Relaxed structures: PdCu5

In PdCu5, one Cu atom in 30 (site 1 of 3) was replaced by Ag, Cd or Pt. All runs used one cell of 36 atoms, in which the atoms and the lattice relaxed.

PdCu5 (Cmmm), relaxed in r2SCAN:
{"group": "Cmmm", "cell": {"a": 3.689, "b": 10.712, "c": 3.664}, "sites": [["Cu", "2c", 0, 0.5, 0.5], ["Cu", "4i", 0, 0.3294, 0], ["Cu", "4j", 0, 0.1705, 0.5], ["Pd", "2a", 0, 0, 0]]}

PdCu5 (Cmmm), relaxed in PBEsol:
{"group": "Cmmm", "cell": {"a": 3.672, "b": 10.671, "c": 3.644}, "sites": [["Cu", "2c", 0, 0.5, 0.5], ["Cu", "4i", 0, 0.3296, 0], ["Cu", "4j", 0, 0.1702, 0.5], ["Pd", "2a", 0, 0, 0]]}

PdCu5 (Cmmm), relaxed in HSE06:
{"group": "Cmmm", "cell": {"a": 3.77, "b": 10.706, "c": 3.723}, "sites": [["Cu", "2c", 0, 0.5, 0.5], ["Cu", "4i", 0, 0.33, 0], ["Cu", "4j", 0, 0.1697, 0.5], ["Pd", "2a", 0, 0, 0]]}

PdCu5 (Cmmm), relaxed in HISS:
{"group": "Cmmm", "cell": {"a": 3.773, "b": 10.681, "c": 3.723}, "sites": [["Cu", "2c", 0, 0.5, 0.5], ["Cu", "4i", 0, 0.33, 0], ["Cu", "4j", 0, 0.1697, 0.5], ["Pd", "2a", 0, 0, 0]]}

Ag substituting for Cu (site 1 of 3) in PdCu5 (Cmmm), 1 in 30, relaxed in r2SCAN:
{"group": "Cmmm", "cell": {"a": 10.641, "b": 11.18, "c": 7.402}, "sites": [["Ag", "2c", 0, 0.5, 0.5], ["Cu", "2b", 0, 0.5, 0], ["Cu", "4g", 0.1683, 0, 0], ["Cu", "4h", 0.1737, 0, 0.5], ["Cu", "4i", 0, 0.1634, 0], ["Cu", "4j", 0, 0.1664, 0.5], ["Cu", "8o", 0.1718, 0.5, 0.2426], ["Cu", "8p", 0.172, 0.3328, 0], ["Cu", "8q", 0.1708, 0.3297, 0.5], ["Cu", "16r", 0.1713, 0.1657, 0.2502], ["Pd", "4k", 0, 0, 0.2533], ["Pd", "8n", 0, 0.3288, 0.243]]}

Ag substituting for Cu (site 1 of 3) in PdCu5 (Cmmm), 1 in 30, relaxed in PBEsol:
{"group": "Cmmm", "cell": {"a": 10.624, "b": 11.115, "c": 7.35}, "sites": [["Ag", "2c", 0, 0.5, 0.5], ["Cu", "2b", 0, 0.5, 0], ["Cu", "4g", 0.1683, 0, 0], ["Cu", "4h", 0.1732, 0, 0.5], ["Cu", "4i", 0, 0.1635, 0], ["Cu", "4j", 0, 0.1665, 0.5], ["Cu", "8o", 0.1714, 0.5, 0.2431], ["Cu", "8p", 0.1717, 0.3327, 0], ["Cu", "8q", 0.1705, 0.3299, 0.5], ["Cu", "16r", 0.171, 0.1657, 0.2502], ["Pd", "4k", 0, 0, 0.2532], ["Pd", "8n", 0, 0.329, 0.2433]]}

Ag substituting for Cu (site 1 of 3) in PdCu5 (Cmmm), 1 in 30, relaxed in HSE06:
{"group": "Cmmm", "cell": {"a": 10.676, "b": 11.398, "c": 7.506}, "sites": [["Ag", "2c", 0, 0.5, 0.5], ["Cu", "2b", 0, 0.5, 0], ["Cu", "4g", 0.1675, 0, 0], ["Cu", "4h", 0.1726, 0, 0.5], ["Cu", "4i", 0, 0.1642, 0], ["Cu", "4j", 0, 0.166, 0.5], ["Cu", "8o", 0.1712, 0.5, 0.2429], ["Cu", "8p", 0.1711, 0.3329, 0], ["Cu", "8q", 0.1699, 0.3297, 0.5], ["Cu", "16r", 0.1705, 0.1657, 0.2502], ["Pd", "4k", 0, 0, 0.2528], ["Pd", "8n", 0, 0.3292, 0.2438]]}

Cd substituting for Cu (site 1 of 3) in PdCu5 (Cmmm), 1 in 30, relaxed in r2SCAN:
{"group": "Cmmm", "cell": {"a": 10.735, "b": 11.186, "c": 7.367}, "sites": [["Cd", "2c", 0, 0.5, 0.5], ["Cu", "2b", 0, 0.5, 0], ["Cu", "4g", 0.1667, 0, 0], ["Cu", "4h", 0.1734, 0, 0.5], ["Cu", "4i", 0, 0.1635, 0], ["Cu", "4j", 0, 0.1671, 0.5], ["Cu", "8o", 0.1738, 0.5, 0.2401], ["Cu", "8p", 0.1725, 0.3326, 0], ["Cu", "8q", 0.1722, 0.3291, 0.5], ["Cu", "16r", 0.1706, 0.166, 0.2497], ["Pd", "4k", 0, 0, 0.2542], ["Pd", "8n", 0, 0.3297, 0.243]]}

Cd substituting for Cu (site 1 of 3) in PdCu5 (Cmmm), 1 in 30, relaxed in PBEsol:
{"group": "Cmmm", "cell": {"a": 10.688, "b": 11.132, "c": 7.329}, "sites": [["Cd", "2c", 0, 0.5, 0.5], ["Cu", "2b", 0, 0.5, 0], ["Cu", "4g", 0.1667, 0, 0], ["Cu", "4h", 0.173, 0, 0.5], ["Cu", "4i", 0, 0.1636, 0], ["Cu", "4j", 0, 0.167, 0.5], ["Cu", "8o", 0.1734, 0.5, 0.2406], ["Cu", "8p", 0.1722, 0.3326, 0], ["Cu", "8q", 0.1719, 0.3293, 0.5], ["Cu", "16r", 0.1704, 0.166, 0.2497], ["Pd", "4k", 0, 0, 0.254], ["Pd", "8n", 0, 0.3298, 0.2432]]}

Cd substituting for Cu (site 1 of 3) in PdCu5 (Cmmm), 1 in 30, relaxed in HSE06:
{"group": "Cmmm", "cell": {"a": 10.796, "b": 11.356, "c": 7.478}, "sites": [["Cd", "2c", 0, 0.5, 0.5], ["Cu", "2b", 0, 0.5, 0], ["Cu", "4g", 0.1659, 0, 0], ["Cu", "4h", 0.1719, 0, 0.5], ["Cu", "4i", 0, 0.1645, 0], ["Cu", "4j", 0, 0.1667, 0.5], ["Cu", "8o", 0.1735, 0.5, 0.2405], ["Cu", "8p", 0.1713, 0.3326, 0], ["Cu", "8q", 0.1715, 0.3292, 0.5], ["Cu", "16r", 0.1698, 0.1661, 0.2495], ["Pd", "4k", 0, 0, 0.2533], ["Pd", "8n", 0, 0.3305, 0.2442]]}

Pt substituting for Cu (site 1 of 3) in PdCu5 (Cmmm), 1 in 30, relaxed in r2SCAN:
{"group": "Cmmm", "cell": {"a": 10.61, "b": 11.142, "c": 7.423}, "sites": [["Cu", "2b", 0, 0.5, 0], ["Cu", "4g", 0.1707, 0, 0], ["Cu", "4h", 0.1723, 0, 0.5], ["Cu", "4i", 0, 0.1631, 0], ["Cu", "4j", 0, 0.1651, 0.5], ["Cu", "8o", 0.1697, 0.5, 0.2462], ["Cu", "8p", 0.1712, 0.3328, 0], ["Cu", "8q", 0.1696, 0.3305, 0.5], ["Cu", "16r", 0.1719, 0.1653, 0.2503], ["Pd", "4k", 0, 0, 0.2513], ["Pd", "8n", 0, 0.328, 0.2433], ["Pt", "2c", 0, 0.5, 0.5]]}

Pt substituting for Cu (site 1 of 3) in PdCu5 (Cmmm), 1 in 30, relaxed in PBEsol:
{"group": "Cmmm", "cell": {"a": 10.614, "b": 11.068, "c": 7.367}, "sites": [["Cu", "2b", 0, 0.5, 0], ["Cu", "4g", 0.1704, 0, 0], ["Cu", "4h", 0.1718, 0, 0.5], ["Cu", "4i", 0, 0.1632, 0], ["Cu", "4j", 0, 0.1653, 0.5], ["Cu", "8o", 0.1696, 0.5, 0.2464], ["Cu", "8p", 0.1709, 0.3327, 0], ["Cu", "8q", 0.1694, 0.3307, 0.5], ["Cu", "16r", 0.1715, 0.1654, 0.2502], ["Pd", "4k", 0, 0, 0.2513], ["Pd", "8n", 0, 0.3283, 0.2436], ["Pt", "2c", 0, 0.5, 0.5]]}

Pt substituting for Cu (site 1 of 3) in PdCu5 (Cmmm), 1 in 30, relaxed in HSE06:
{"group": "Cmmm", "cell": {"a": 10.61, "b": 11.326, "c": 7.557}, "sites": [["Cu", "2b", 0, 0.5, 0], ["Cu", "4g", 0.1702, 0, 0], ["Cu", "4h", 0.1715, 0, 0.5], ["Cu", "4i", 0, 0.1639, 0], ["Cu", "4j", 0, 0.1648, 0.5], ["Cu", "8o", 0.1687, 0.5, 0.2474], ["Cu", "8p", 0.17, 0.3329, 0], ["Cu", "8q", 0.1684, 0.3309, 0.5], ["Cu", "16r", 0.1714, 0.1654, 0.2501], ["Pd", "4k", 0, 0, 0.2507], ["Pd", "8n", 0, 0.3285, 0.2445], ["Pt", "2c", 0, 0.5, 0.5]]}

Pt substituting for Cu (site 1 of 3) in PdCu5 (Cmmm), 1 in 30, relaxed in HISS:
{"group": "Cmmm", "cell": {"a": 10.526, "b": 11.369, "c": 7.582}, "sites": [["Cu", "2b", 0, 0.5, 0], ["Cu", "4g", 0.1703, 0, 0], ["Cu", "4h", 0.172, 0, 0.5], ["Cu", "4i", 0, 0.1641, 0], ["Cu", "4j", 0, 0.1646, 0.5], ["Cu", "8o", 0.1687, 0.5, 0.2474], ["Cu", "8p", 0.17, 0.3329, 0], ["Cu", "8q", 0.1683, 0.3309, 0.5], ["Cu", "16r", 0.1716, 0.1653, 0.2502], ["Pd", "4k", 0, 0, 0.2507], ["Pd", "8n", 0, 0.3286, 0.2447], ["Pt", "2c", 0, 0.5, 0.5]]}
